Relaxed structures: LaRhSi3

Films of LaRhSi3 with (100) faces were cut to different thicknesses. Each has the bulk's composition, and bare surfaces. Indices refer to the conventional cell of the ordered crystal (I4mm). The in-plane lattice was held at the bulk's, and all atoms relaxed.

The (100) surface of LaRhSi3 (I4mm), 4.3 Å film, relaxed in PBE (GPAW):
10
Lattice="9.8972 0 0 0 4.2933 0 0 0 15.1466" pbc="T T F"
Si 7.273 0 6.383
Si 2.369 0 6.547
Rh 8.41 2.147 6.471
Si 0.982 2.147 6.612
La 4.819 2.147 6.589
Si 5.931 0 8.534
La 9.767 0 8.558
Si 7.318 2.147 8.6
Rh 3.461 0 8.675
Si 2.324 2.147 8.763

The (100) surface of LaRhSi3 (I4mm), 6.4 Å film, relaxed in PBE (GPAW):
15
Lattice="9.8972 0 0 0 4.2933 0 0 0 17.2933" pbc="T T F"
Si 2.365 0 6.438
Si 0.962 2.147 6.505
Si 7.325 0 6.588
La 4.876 2.147 6.606
Rh 8.386 2.147 6.62
Rh 3.408 0 8.647
Si 5.807 0 8.647
La 9.891 0 8.647
Si 2.324 2.147 8.647
Si 7.248 2.147 8.647
Si 7.325 0 10.705
La 4.876 2.147 10.687
Rh 8.386 2.147 10.674
Si 0.962 2.147 10.788
Si 2.365 0 10.856

The (100) surface of LaRhSi3 (I4mm), 8.6 Å film, relaxed in PBE (GPAW):
20
Lattice="9.8972 0 0 0 4.2933 0 0 0 19.4399" pbc="T T F"
Si 2.348 0 6.488
Si 0.979 2.147 6.515
Si 7.302 0 6.553
La 4.869 2.147 6.62
Rh 8.412 2.147 6.58
Si 5.814 0 8.629
La 9.89 0 8.645
Si 7.292 2.147 8.607
Rh 3.409 0 8.701
Si 2.338 2.147 8.666
Rh 8.358 2.147 10.739
Si 2.343 0 10.833
Si 7.287 0 10.774
Si 0.866 2.147 10.811
La 4.941 2.147 10.795
La 9.818 0 12.82
Rh 3.464 0 12.86
Si 5.928 0 12.925
Si 2.353 2.147 12.887
Si 7.296 2.147 12.952
